Relaxed structures: BaNb2O6

The amount of Pb in BaNb2O6 was varied, by putting it in place of one Nb atom in cells of 36 and 18 atoms. In each cell the atoms and the lattice relaxed.

BaNb2O6 (Pbam), relaxed in r2SCAN+rVV10:
{"group": "Pbam", "cell": {"a": 6.117, "b": 10.373, "c": 3.893}, "sites": [["Ba", "2a", 0, 0, 0], ["Nb", "4h", 0.0474, 0.3478, 0.5], ["O", "4g", 0.0945, 0.3466, 0], ["O", "4h", 0.1114, 0.8069, 0.5], ["O", "4h", 0.1952, 0.5404, 0.5]]}

Pb substituting for Nb in BaNb2O6 (Pbam), 12.5% Pb, relaxed in r2SCAN:
36
Lattice="-3.9352 6.1551 -0.0045 -3.9352 -6.1551 -0.0192 -0.0317 0.0127 10.5301" pbc="T T T"
Ba -3.928 -0.01 -0.01
Ba -0.007 -0.01 0.002
O -5.904 1.882 0.367
O -1.969 1.879 0.404
O -3.946 -2.565 1.492
O -3.934 3.59 1.5
Nb -5.908 -2.78 1.556
Nb -1.972 -2.779 1.589
O -1.973 -0.782 1.87
O -5.909 -0.762 2.051
O -5.912 2.448 3.19
O -1.977 2.53 3.238
O -3.84 -5.496 3.573
O -4.052 0.659 3.58
Nb -5.914 0.273 3.665
Pb -1.979 0.328 3.66
O -5.918 -1.19 4.867
O -1.983 -1.278 5.014
Ba -3.942 -3.082 5.277
Ba -3.96 3.073 5.284
O -5.92 1.19 5.67
O -1.985 1.198 5.758
Nb -5.924 -0.28 6.854
Nb -1.988 -0.326 6.883
O -3.969 -0.55 6.957
O -3.943 5.605 6.964
O -5.925 -2.369 7.303
O -1.99 -2.386 7.329
O -5.928 0.721 8.453
O -1.993 0.735 8.485
O -3.965 -3.631 8.895
O -3.959 2.524 8.902
Nb -5.93 2.79 8.938
Nb -1.994 2.796 8.923
O -5.933 -1.867 10.063
O -1.998 -1.866 10.051

Pb substituting for Nb in BaNb2O6 (Pbam), 12.5% Pb, relaxed in PBEsol:
36
Lattice="-3.9247 6.0991 -0.0046 -3.9246 -6.0991 -0.0191 -0.0316 0.0125 10.4981" pbc="T T T"
O -5.888 1.847 0.358
O -1.964 1.857 0.395
Nb -5.892 -2.733 1.545
O -3.933 -2.535 1.473
O -3.925 3.564 1.48
Nb -1.967 -2.743 1.565
O -1.968 -0.748 1.837
O -5.893 -0.737 2.047
O -5.897 2.433 3.176
O -1.972 2.533 3.236
O -3.829 -5.415 3.586
O -4.042 0.685 3.593
Nb -5.898 0.295 3.664
Pb -1.973 0.326 3.651
O -5.902 -1.186 4.858
O -1.977 -1.292 5
Ba -3.935 -3.059 5.265
Ba -3.946 3.04 5.272
O -5.904 1.193 5.651
O -1.98 1.191 5.748
Nb -5.908 -0.297 6.822
O -3.959 -0.56 6.929
Nb -1.983 -0.34 6.866
O -3.932 5.539 6.937
O -5.909 -2.36 7.278
O -1.984 -2.379 7.301
O -5.912 0.702 8.429
O -1.988 0.712 8.471
O -3.955 -3.608 8.877
O -3.948 2.491 8.884
Nb -5.914 2.74 8.915
Nb -1.989 2.757 8.911
O -5.917 -1.831 10.036
O -1.993 -1.845 10.025
Ba -3.945 0 10.479
Ba -0.043 0 10.491

Pb substituting for Nb in BaNb2O6 (Pbam), 12.5% Pb, relaxed in r2SCAN+rVV10:
36
Lattice="-3.9262 6.1663 0.0037 -3.9261 -6.1663 -0.0273 -0.0313 0.0269 10.388" pbc="T T T"
Ba -3.922 -0.008 -0.004
Ba -0.005 -0.008 0.008
O -5.89 1.889 0.384
O -1.964 1.886 0.417
Nb -5.894 -2.767 1.541
O -3.935 -2.552 1.498
O -3.926 3.614 1.514
Nb -1.968 -2.767 1.574
O -1.969 -0.77 1.827
O -5.895 -0.754 1.998
O -5.899 2.476 3.192
O -1.973 2.559 3.238
O -3.831 -5.475 3.437
O -4.042 0.691 3.452
Nb -5.9 0.305 3.605
Pb -1.974 0.358 3.6
O -5.904 -1.173 4.79
O -1.978 -1.259 4.93
Ba -3.932 -3.076 5.208
Ba -3.952 3.09 5.224
O -5.906 1.189 5.596
O -1.98 1.201 5.694
Nb -5.91 -0.295 6.774
Nb -1.984 -0.337 6.806
O -3.959 -0.563 6.901
O -3.935 5.603 6.917
O -5.911 -2.377 7.171
O -1.985 -2.398 7.197
O -5.914 0.719 8.366
O -1.988 0.731 8.401
O -3.955 -3.645 8.738
O -3.95 2.521 8.754
Nb -5.916 2.788 8.816
Nb -1.99 2.793 8.803
O -5.919 -1.866 9.913
O -1.993 -1.865 9.903

Pb substituting for Nb in BaNb2O6 (Pbam), 12.5% Pb, relaxed in HSE06:
36
Lattice="-3.9172 6.1169 -0.008 -3.9172 -6.1169 -0.0156 -0.0319 0.0065 10.5922" pbc="T T T"
Ba -3.907 -0.012 -0.003
Ba -0.011 -0.012 0.009
O -5.877 1.867 0.35
O -1.96 1.868 0.385
O -3.929 -2.563 1.479
O -3.915 3.554 1.483
Nb -5.881 -2.773 1.561
Nb -1.963 -2.775 1.591
O -1.964 -0.797 1.91
O -5.882 -0.779 2.097
O -5.885 2.411 3.168
O -1.968 2.481 3.212
O -3.825 -5.498 3.637
O -4.032 0.619 3.64
Nb -5.887 0.25 3.705
Pb -1.97 0.303 3.693
O -5.891 -1.195 4.913
O -1.974 -1.278 5.057
Ba -3.923 -3.066 5.302
Ba -3.943 3.051 5.305
O -5.893 1.184 5.69
O -1.976 1.194 5.778
Nb -5.897 -0.266 6.883
Nb -1.979 -0.305 6.911
O -3.95 -0.529 6.976
O -3.926 5.588 6.98
O -1.981 -2.351 7.407
O -5.898 -2.335 7.383
O -5.901 0.735 8.466
O -1.984 0.745 8.504
O -3.948 -3.598 8.968
O -3.941 2.519 8.972
Nb -5.903 2.787 8.997
Nb -1.986 2.792 8.986
O -5.906 -1.851 10.136
O -1.989 -1.853 10.123

Pb substituting for Nb in BaNb2O6 (Pbam), 25% Pb, spin-polarized, relaxed in r2SCAN:
18
Lattice="3.9147 0 0.0118 0.0002 -6.2994 -0.0673 0.0316 -0.1172 -10.4839" pbc="T T T"
Ba 0.032 -6.415 -10.485
O 1.988 -4.476 -10.1
O 0.027 -2.731 -9.04
Nb 1.984 -2.971 -8.903
O 1.983 -1 -8.593
O 0.023 -5.687 -7.553
O 1.979 -3.727 -7.205
Pb 1.978 -6.009 -6.892
O 1.974 -1.304 -5.443
Ba 0.016 -3.176 -5.163
O 1.972 -5.17 -4.792
Nb 1.968 -0.399 -3.567
O 0.01 -0.614 -3.366
O 1.967 -2.485 -3.208
O 1.964 -5.559 -2.073
O 0.005 -3.799 -1.675
Nb 1.962 -3.475 -1.59
O 1.959 -1.96 -0.516

Pb substituting for Nb in BaNb2O6 (Pbam), 25% Pb, spin-polarized, relaxed in PBEsol:
18
Lattice="3.9013 0 0.0118 0.0002 -6.2469 -0.068 0.0315 -0.1178 -10.4504" pbc="T T T"
Ba 0.031 -0.124 -10.369
O 1.981 -4.448 -10.08
O 0.027 -2.719 -9.029
Nb 1.977 -2.926 -8.885
O 1.977 -0.975 -8.581
O 0.023 -5.6 -7.569
O 1.972 -3.684 -7.177
Pb 1.971 -5.959 -6.868
O 1.967 -1.315 -5.421
Ba 0.015 -3.148 -5.119
O 1.965 -5.122 -4.774
Nb 1.961 -0.408 -3.545
O 0.01 -0.63 -3.358
O 1.96 -2.474 -3.202
O 1.957 -5.52 -2.058
O 0.005 -3.768 -1.671
Nb 1.955 -3.465 -1.574
O 1.952 -1.933 -0.506

Pb substituting for Nb in BaNb2O6 (Pbam), 25% Pb, spin-polarized, relaxed in r2SCAN+rVV10:
18
Lattice="3.9037 0 0.0118 0.0002 -6.2912 -0.0708 0.0313 -0.1239 -10.3836" pbc="T T T"
Ba 0.031 -0.128 -10.332
O 1.982 -4.477 -9.997
O 0.027 -2.716 -8.95
Nb 1.978 -2.961 -8.817
O 1.978 -0.988 -8.52
O 0.023 -5.654 -7.507
O 1.973 -3.71 -7.115
Pb 1.972 -5.986 -6.837
O 1.968 -1.298 -5.401
Ba 0.015 -3.182 -5.12
O 1.966 -5.17 -4.735
Nb 1.962 -0.421 -3.521
O 0.01 -0.639 -3.297
O 1.962 -2.501 -3.204
O 1.958 -5.566 -2.032
O 0.005 -3.809 -1.686
Nb 1.957 -3.488 -1.583
O 1.953 -1.96 -0.523

Pb substituting for Nb in BaNb2O6 (Pbam), 25% Pb, spin-polarized, relaxed in HSE06:
18
Lattice="3.8507 0 0.0116 0.0003 -6.3347 -0.1006 0.0319 -0.1723 -10.5832" pbc="T T T"
O 1.956 -4.612 -10.18
Nb 1.953 -3.131 -9.058
O 0.027 -2.7 -9.086
O 1.951 -1.063 -8.652
O 0.023 -5.972 -7.7
O 1.947 -3.835 -7.339
Pb 1.946 -6.02 -6.932
O 1.942 -1.28 -5.496
Ba 0.016 -3.075 -5.193
O 1.94 -5.162 -4.856
Nb 1.936 -0.332 -3.597
O 0.01 -0.652 -3.479
O 1.935 -2.488 -3.198
O 1.932 -5.611 -2.133
O 0.005 -3.828 -1.636
Nb 1.93 -3.493 -1.64
O 1.927 -2.033 -0.488
Ba 0 -0.022 -0.084
